Relaxed structures: Ga2Al2P3As

One point defect at a time was put into Ga2Al2P3As: As-on-P antisite (site 5 of 6); Ga-on-P antisite (site 6 of 6); P-on-As antisite (next to 2 Al and 2 Ga). The perfect cell has 32 atoms. Its lattice was held, and the atoms relaxed.

Ga2Al2P3As (P1), relaxed in r2SCAN (VASP):
32
Lattice="-6.466 1.9502 0.0016 0 7.8006 0 -4.1115 -1.9502 -13.2886" pbc="T T T"
As -8.239 0 -12.913
As -8.239 3.9 -12.913
Ga -7.608 1.95 -11.626
Ga -7.608 5.85 -11.626
P -5.295 1.951 -11.213
P -5.295 5.851 -11.213
Ga -4.75 0.001 -9.971
Ga -4.75 3.901 -9.971
As -8.817 1.95 -9.516
As -8.817 5.85 -9.516
Al -8.196 3.9 -8.218
Al -8.196 7.8 -8.218
P -5.856 0 -7.86
P -5.856 3.9 -7.86
Al -5.264 1.95 -6.63
Al -5.264 5.851 -6.63
P -2.929 1.95 -6.186
P -2.929 5.851 -6.186
Al -2.334 0 -4.975
Al -2.334 3.9 -4.975
P -6.456 1.95 -4.564
P -6.456 5.851 -4.564
Al -5.871 3.9 -3.328
Al -5.871 7.801 -3.328
P -3.528 3.9 -2.941
P -3.528 7.8 -2.941
Ga -2.921 1.95 -1.738
Ga -2.921 5.85 -1.738
P -0.605 1.95 -1.274
P -0.605 5.85 -1.274
Ga -0.072 3.9 -0.021
Ga -0.072 7.8 -0.021

Ga2Al2P3As (P1), relaxed in PBEsol (VASP):
32
Lattice="-6.4602 1.9483 0.0016 0 7.7932 0 -4.1078 -1.9483 -13.2736" pbc="T T T"
As -8.235 -0.001 -12.901
As -8.235 3.896 -12.901
Ga -7.6 1.947 -11.615
Ga -7.6 5.844 -11.615
P -5.292 1.949 -11.201
P -5.292 5.845 -11.201
Ga -4.749 0 -9.964
Ga -4.749 3.897 -9.964
As -8.813 1.948 -9.51
As -8.813 5.845 -9.51
Al -8.187 3.896 -8.207
Al -8.187 7.793 -8.207
P -5.846 0 -7.858
P -5.846 3.897 -7.858
Al -5.258 1.948 -6.625
Al -5.258 5.845 -6.625
P -2.926 1.948 -6.176
P -2.926 5.845 -6.176
Al -2.33 0 -4.967
Al -2.33 3.896 -4.967
P -6.447 1.948 -4.559
P -6.447 5.845 -4.559
Al -5.864 3.897 -3.321
Al -5.864 7.793 -3.321
P -3.522 3.896 -2.932
P -3.522 7.793 -2.932
Ga -2.918 1.948 -1.736
Ga -2.918 5.844 -1.736
P -0.607 1.95 -1.267
P -0.607 5.846 -1.267
Ga -0.077 3.898 -0.02
Ga -0.077 7.794 -0.02

A neutral As-on-P antisite (site 5 of 6) in Ga2Al2P3As (P1), 32-atom cell, relaxed in r2SCAN (VASP):
32
Lattice="-6.466 1.9502 0.0016 0 7.8006 0 -4.1115 -1.9502 -13.2886" pbc="T T T"
As -8.238 0.01 -12.9
As -8.234 3.89 -12.886
Ga -7.608 1.946 -11.597
Ga -7.598 5.855 -11.632
P -5.293 1.949 -11.207
P -5.289 5.853 -11.213
Ga -4.747 0 -9.968
Ga -4.747 3.902 -9.973
As -8.818 1.948 -9.499
As -8.813 5.852 -9.531
Al -8.191 3.91 -8.23
Al -8.196 7.79 -8.224
P -5.858 -0.003 -7.862
P -5.854 3.902 -7.866
Al -5.263 1.949 -6.642
Al -5.266 5.85 -6.634
P -2.932 1.96 -6.21
P -2.931 5.84 -6.2
Al -2.314 0.005 -5.036
Al -2.341 3.895 -4.979
P -6.456 1.959 -4.581
P -6.47 5.841 -4.573
Al -5.876 3.901 -3.326
Al -5.937 7.8 -3.34
P -3.531 3.901 -2.942
As -3.534 7.801 -2.944
Ga -2.907 1.994 -1.707
Ga -2.917 5.808 -1.699
P -0.592 1.959 -1.264
P -0.607 5.843 -1.257
Ga -0.057 3.9 -0.007
Ga -0.069 7.802 -0.02

A neutral As-on-P antisite (site 5 of 6) in Ga2Al2P3As (P1), 32-atom cell, relaxed in PBEsol (VASP):
32
Lattice="-6.4602 1.9483 0.0016 0 7.7932 0 -4.1078 -1.9483 -13.2736" pbc="T T T"
As -8.234 0.011 -12.888
As -8.229 3.886 -12.874
Ga -7.6 1.943 -11.585
Ga -7.588 5.849 -11.622
P -5.29 1.946 -11.194
P -5.285 5.848 -11.2
Ga -4.744 -0.001 -9.959
Ga -4.746 3.897 -9.965
As -8.814 1.946 -9.491
As -8.809 5.846 -9.528
Al -8.181 3.908 -8.22
Al -8.187 7.781 -8.213
P -5.848 -0.003 -7.859
P -5.844 3.899 -7.862
Al -5.257 1.947 -6.637
Al -5.259 5.845 -6.628
P -2.929 1.96 -6.203
P -2.927 5.833 -6.19
Al -2.309 0.006 -5.033
Al -2.338 3.89 -4.971
P -6.447 1.959 -4.576
P -6.462 5.834 -4.568
Al -5.869 3.898 -3.318
Al -5.935 7.792 -3.333
P -3.526 3.897 -2.934
As -3.53 7.793 -2.938
Ga -2.902 1.993 -1.707
Ga -2.914 5.801 -1.699
P -0.595 1.958 -1.256
P -0.61 5.837 -1.248
Ga -0.061 3.896 -0.004
Ga -0.075 7.795 -0.019

A neutral Ga-on-P antisite (site 6 of 6) in Ga2Al2P3As (P1), 32-atom cell, spin-polarized, relaxed in r2SCAN (VASP):
32
Lattice="-6.466 1.9502 0.0016 0 7.8006 0 -4.1115 -1.9502 -13.2886" pbc="T T T"
As -8.243 -0.007 -12.884
As -8.24 3.906 -12.931
Ga -7.612 1.963 -11.647
Ga -7.623 5.836 -11.618
P -5.307 1.953 -11.229
P -5.314 5.843 -11.218
Ga -4.788 -0.002 -9.992
Ga -4.778 3.896 -9.976
As -8.865 1.975 -9.558
As -8.848 5.842 -9.513
Al -8.18 7.834 -8.319
Al -8.23 3.886 -8.225
P -5.884 0.023 -7.885
P -5.913 3.86 -7.894
Al -5.387 5.833 -6.695
Al -5.271 1.953 -6.627
P -2.933 1.953 -6.191
Ga -3.016 5.85 -6.158
Al -2.243 0.063 -4.935
Al -2.278 3.841 -4.91
P -6.387 1.978 -4.533
P -6.415 5.833 -4.543
Al -5.811 3.91 -3.298
Al -5.839 7.8 -3.334
P -3.488 3.887 -2.891
P -3.498 7.809 -2.931
Ga -2.905 1.938 -1.692
Ga -2.887 5.859 -1.74
P -0.587 1.945 -1.264
P -0.578 5.854 -1.277
Ga -0.07 3.9 -0.027
Ga -0.067 7.797 -0.015

A neutral Ga-on-P antisite (site 6 of 6) in Ga2Al2P3As (P1), 32-atom cell, spin-polarized, relaxed in PBEsol (VASP):
32
Lattice="-6.4602 1.9483 0.0016 0 7.7932 0 -4.1078 -1.9483 -13.2736" pbc="T T T"
As -8.24 -0.005 -12.868
As -8.232 3.906 -12.923
Ga -7.594 1.966 -11.639
Ga -7.613 5.833 -11.607
P -5.295 1.955 -11.214
P -5.309 5.837 -11.205
Ga -4.776 -0.001 -9.989
Ga -4.763 3.897 -9.963
As -8.848 1.972 -9.559
As -8.831 5.849 -9.5
Al -8.165 7.839 -8.28
Al -8.219 3.884 -8.219
P -5.853 0.009 -7.881
P -5.898 3.847 -7.89
Al -5.389 5.813 -6.675
Al -5.263 1.94 -6.621
P -2.93 1.949 -6.184
Ga -3.006 5.842 -6.171
Al -2.244 0.056 -4.937
Al -2.304 3.839 -4.899
P -6.382 1.975 -4.529
P -6.428 5.83 -4.537
Al -5.817 3.908 -3.29
Al -5.837 7.791 -3.33
P -3.495 3.882 -2.873
P -3.496 7.802 -2.93
Ga -2.908 1.932 -1.692
Ga -2.884 5.858 -1.744
P -0.598 1.943 -1.256
P -0.581 5.85 -1.272
Ga -0.073 3.898 -0.027
Ga -0.074 7.792 -0.013

A neutral P-on-As antisite (next to 2 Al and 2 Ga) in Ga2Al2P3As (P1), 32-atom cell, relaxed in r2SCAN (VASP):
32
Lattice="-6.466 1.9502 0.0016 0 7.8006 0 -4.1115 -1.9502 -13.2886" pbc="T T T"
As -8.237 0.011 -12.901
As -8.235 3.89 -12.887
Ga -7.627 1.943 -11.562
Ga -7.599 5.858 -11.62
P -5.294 1.942 -11.197
P -5.28 5.86 -11.205
Ga -4.688 0.002 -9.957
Ga -4.745 3.9 -9.972
P -8.814 1.95 -9.513
As -8.813 5.85 -9.512
Al -8.211 3.857 -8.251
Al -8.205 7.843 -8.256
P -5.857 0.007 -7.876
P -5.869 3.892 -7.869
Al -5.267 1.948 -6.633
Al -5.279 5.851 -6.643
P -2.93 1.941 -6.202
P -2.935 5.859 -6.212
Al -2.343 -0.003 -4.974
Al -2.336 3.903 -4.999
P -6.462 1.948 -4.565
P -6.46 5.852 -4.57
Al -5.874 3.901 -3.332
Al -5.874 7.8 -3.327
P -3.528 3.902 -2.955
P -3.531 7.799 -2.929
Ga -2.92 1.959 -1.734
Ga -2.925 5.842 -1.726
P -0.601 1.952 -1.272
P -0.604 5.848 -1.269
Ga -0.072 3.9 -0.01
Ga -0.069 7.799 -0.018

A neutral P-on-As antisite (next to 2 Al and 2 Ga) in Ga2Al2P3As (P1), 32-atom cell, relaxed in PBEsol (VASP):
32
Lattice="-6.4602 1.9483 0.0016 0 7.7932 0 -4.1078 -1.9483 -13.2736" pbc="T T T"
As -8.232 0.012 -12.888
As -8.231 3.885 -12.874
Ga -7.591 5.852 -11.61
Ga -7.619 1.942 -11.548
P -5.291 1.94 -11.183
P -5.276 5.853 -11.192
Ga -4.742 3.896 -9.963
Ga -4.684 0.001 -9.95
P -8.811 1.948 -9.509
As -8.807 5.845 -9.506
Al -8.203 3.85 -8.242
Al -8.195 7.839 -8.248
P -5.847 0.008 -7.874
P -5.86 3.888 -7.866
Al -5.26 1.946 -6.627
Al -5.274 5.846 -6.638
P -2.926 1.939 -6.193
P -2.932 5.854 -6.205
Al -2.34 -0.004 -4.964
Al -2.332 3.9 -4.994
P -6.454 1.946 -4.56
P -6.451 5.847 -4.565
Al -5.868 3.897 -3.325
Al -5.867 7.793 -3.319
P -3.521 3.898 -2.948
P -3.525 7.791 -2.918
Ga -2.916 1.958 -1.733
Ga -2.922 5.834 -1.725
P -0.604 1.952 -1.265
P -0.608 5.843 -1.262
Ga -0.078 3.898 -0.008
Ga -0.074 7.793 -0.017
